Computed properties of BaSr2InO (P4/mmm)

The starting structure is a calculated one from the Alexandria database (agm001624787).

Structure relaxed by r2SCAN in our DFT code. Relaxed separately: the hybrid HSE06 (our DFT code).

Computing times, on virtual CPUs of a shared AMD EPYC server
Method | k-points | One run
r2SCAN (our DFT code) | 8×8×7 | 50 s on 1 CPU
r2SCAN (VASP) | 8×8×7 | not given
revTPSS (VASP) | 8×8×7 | not given
HSE06 (our DFT code) | 7×7×6 | 61 s on 4 CPUs
One run is the wall time to compute the 5-atom cell from scratch, at fixed geometry with those k-points, plus any analysis of its bands, orbitals and charges, which differs between methods.

The plasma energy is the unscreened one, from the bands' slopes on the Fermi surface, which was sampled on a fine grid of its own, and not on the k-mesh. It is not the plasmon's energy, which is shifted by transitions between bands. Among metals that have been measured, Drude fits to optical data mostly come within 10% of such values for simple and noble metals. They are up to about 40% lower for transition metals and their compounds, and lower still for strongly correlated ones. The mean over directions is a root mean square. The product ρλ of resistivity and mean free path follows from the Fermi surface alone, which was sampled on a fine grid of its own, and not on the k-mesh. It assumes one mean free path λ for all electrons, and gives neither ρ nor λ by itself. The smaller it is, the less resistivity a thin film's or wire's surfaces add. As a guide to real films it is rough: among metals that have been measured, fits to resistivity against thickness match it for some, and are larger for most, at times tenfold. The mean over directions is a harmonic one, and can be far from the value in any one direction: here the values in the basal plane and along c differ by a factor of up to 1.6. HSE06 tends to make a metal's bands too wide and its moments too large, so a GGA is often nearer to measurement.

{"space_group": "P4/mmm (No. 123)", "abc_angstrom": [5.202, 5.202, 5.518], "angles": [90, 90, 90], "sites": [["O", "1b", 0, 0, 0.5], ["Sr", "2e", 0, 0.5, 0.5], ["In", "1c", 0.5, 0.5, 0], ["Ba", "1a", 0, 0, 0]]}

At 0 K, PBEsol in our DFT code finds an imaginary vibration in a supercell of 40 atoms, which may only come from too few k-points, though SOGGA in the program VASP finds no imaginary vibration at the zone centre.

Property | r2SCAN | HSE06
Formation energy (eV/atom) | −1.424 | −1.282
Volume per atom (Å³) | 29.86 | 30.03
Drude plasma energy (mean over directions), in eV | 2.88 | n/a
Resistivity times mean free path, ρλ (mean over directions), in 10⁻¹⁶ Ω m² | 23.2 | n/a

It has no band gap in r2SCAN. It has none in HSE06 either.